Relaxed structures: Pt5Se9Te

Sheets with different numbers of layers were taken from layered Pt5Se9Te, stacked as in the bulk. Each sheet stands free in vacuum, and its atoms and in-plane lattice relaxed.

Pt5Se9Te (Cm), relaxed in rVV10:
{"group": "Cm", "cell": {"a": 12.336, "b": 3.859, "c": 14.328, "beta": 101.62}, "sites": [["Pt", "2a", 0.0001, 0, 0.9966], ["Pt", "2a", 0.1012, 0.5, 0.797], ["Pt", "2a", 0.2015, 0, 0.6003], ["Pt", "2a", 0.3016, 0.5, 0.4033], ["Pt", "2a", 0.3988, 0, 0.2046], ["Se", "2a", 0.0329, 0, 0.6806], ["Se", "2a", 0.0634, 0.5, 0.1163], ["Se", "2a", 0.1331, 0.5, 0.4839], ["Se", "2a", 0.1696, 0, 0.9131], ["Se", "2a", 0.2325, 0, 0.2876], ["Se", "2a", 0.2697, 0.5, 0.7166], ["Se", "2a", 0.3696, 0, 0.5195], ["Se", "2a", 0.4343, 0, 0.8793], ["Se", "2a", 0.4709, 0.5, 0.3226], ["Te", "2a", 0.321, 0.5, 0.0787]]}

A sheet of Pt5Se9Te (Cm), 1 layer, relaxed in r2SCAN+D3(BJ):
15
Lattice="16.1801 -0.0004 0 -0.4263 3.6898 0 0 0 15.8179" pbc="T T F"
Te 13.615 3.442 6.371
Se 0.948 1.979 6.6
Se 4.29 0.496 6.701
Se 10.555 1.219 6.66
Se 7.21 2.702 6.72
Pt 0.047 0.005 7.857
Pt 12.728 1.47 7.875
Pt 6.386 0.738 8.044
Pt 3.006 2.217 7.995
Pt 9.339 2.948 8.007
Se 14.896 1.721 9.127
Se 2.127 0.246 9.287
Se 8.52 0.984 9.345
Se 11.502 3.198 9.27
Se 5.107 2.46 9.355

A sheet of Pt5Se9Te (Cm), 1 layer, relaxed in rVV10:
15
Lattice="16.503 -0.0001 0 -0.4347 3.763 0 0 0 15.8179" pbc="T T F"
Te 13.888 3.511 6.342
Se 10.769 1.244 6.632
Se 0.965 2.018 6.574
Se 4.375 0.505 6.674
Se 7.355 2.756 6.693
Pt 0.046 0.005 7.859
Pt 12.983 1.5 7.875
Pt 6.514 0.752 8.043
Pt 3.065 2.261 7.996
Pt 9.527 3.007 8.006
Se 15.193 1.755 9.157
Se 2.169 0.251 9.314
Se 11.731 3.262 9.296
Se 8.69 1.004 9.37
Se 5.209 2.508 9.381

A sheet of Pt5Se9Te (Cm), 2 layers, relaxed in r2SCAN+D3(BJ):
30
Lattice="16.258 -0.0001 0 -0.4283 3.7071 0 0 0 20.9977" pbc="T T F"
Te 13.695 3.46 6.296
Se 4.326 0.5 6.535
Se 10.624 1.227 6.54
Se 0.938 1.987 6.501
Se 7.269 2.718 6.564
Pt 0.054 0.006 7.781
Pt 12.793 1.478 7.783
Pt 3.044 2.23 7.842
Pt 6.434 0.743 7.88
Pt 9.393 2.963 7.877
Se 14.963 1.729 9.032
Se 2.192 0.253 9.129
Se 11.545 3.212 9.149
Se 8.559 0.989 9.184
Se 5.157 2.474 9.17
Te 0.833 1.975 11.767
Se 4.348 0.502 11.948
Se 10.673 1.233 11.99
Se 7.286 2.72 11.988
Se 13.62 3.452 11.982
Pt 3.036 2.229 13.202
Pt 15.77 3.7 13.229
Pt 6.44 0.744 13.281
Pt 12.799 1.479 13.289
Pt 9.407 2.965 13.292
Se 2.128 0.246 14.48
Se 8.564 0.989 14.609
Se 14.938 1.726 14.607
Se 5.156 2.474 14.593
Se 11.535 3.211 14.607

A sheet of Pt5Se9Te (Cm), 2 layers, relaxed in rVV10:
30
Lattice="16.6237 -0.0005 0 -0.438 3.7913 0 0 0 20.9977" pbc="T T F"
Te 13.985 3.537 6.316
Se 4.424 0.511 6.539
Se 0.947 2.03 6.503
Se 10.856 1.254 6.574
Se 7.432 2.779 6.588
Pt 0.046 0.005 7.811
Pt 13.073 1.51 7.838
Pt 6.571 0.759 7.923
Pt 3.107 2.28 7.865
Pt 9.597 3.03 7.936
Se 15.3 1.767 9.096
Se 2.235 0.258 9.173
Se 5.259 2.528 9.23
Se 11.799 3.284 9.23
Se 8.74 1.01 9.262
Te 0.863 2.021 11.731
Se 4.44 0.513 11.902
Se 10.924 1.262 11.896
Se 7.447 2.781 11.91
Se 13.948 3.532 11.909
Pt 6.592 0.762 13.236
Pt 13.096 1.513 13.228
Pt 3.11 2.28 13.19
Pt 9.627 3.033 13.223
Pt 16.131 3.784 13.208
Se 2.182 0.252 14.494
Se 8.772 1.013 14.571
Se 15.267 1.764 14.596
Se 5.292 2.532 14.585
Se 11.798 3.284 14.564
